Computed properties of Hf2ZrTiSe8 (P-3m1)

The starting structure is that of HfSe2 (P-3m1), with 1/4 of the Hf replaced by Zr and 1/4 of the Hf replaced by Ti in one ordered arrangement.

VASP relaxed the cell in r2SCAN+D3(BJ), with PBE PAW potentials (Ti_sv, Se, Zr_sv, Hf_pv), a 450 eV cutoff, Gaussian smearing of 0.1 eV. A copy was also relaxed with rev-vdW-DF2 (Quantum ESPRESSO) and LDA (GPAW).

Computing times, on virtual CPUs of a shared Intel Xeon server
Method | k-points | One run
r2SCAN+D3(BJ) (VASP) | 11×11×2 | not given
r2SCAN+D3(BJ) (GPAW) | 11×11×2 | 4.8 min on 8 CPUs
rev-vdW-DF2 (Quantum ESPRESSO) | 11×11×2 | not given
LDA (GPAW) | 11×11×2 | 81 s on 8 CPUs
r2SCAN (GPAW) | 11×11×2 | 7.5 min on 8 CPUs
One run is the wall time to compute the 12-atom cell from scratch, at fixed geometry with those k-points, plus any analysis of its bands, orbitals and charges, which differs between methods.

The density of states is a broadened average over interpolated bands, and can be 20% or more from the value at the Fermi level itself.

The crystal is trigonal, P-3m1 (No. 164), with a = 3.711 Å, c = 24.554 Å. Its sites are Ti 1a (0, 0, 0); Se 2d (1/3, 2/3, 0.0590), 2d (2/3, 1/3, 0.1828), 2d (2/3, 1/3, 0.4348), 2d (1/3, 2/3, 0.3106); Zr 1b (0, 0, 1/2); Hf 2c (0, 0, 0.2467).

Formation energy (eV/atom): r2SCAN+D3(BJ) gives −1.491, rev-vdW-DF2 gives −1.294, LDA gives −1.282
Density of states within 0.4 eV of E_F (states/eV per atom): r2SCAN+D3(BJ) gives 0.11, rev-vdW-DF2 gives 0.21, LDA gives 0.25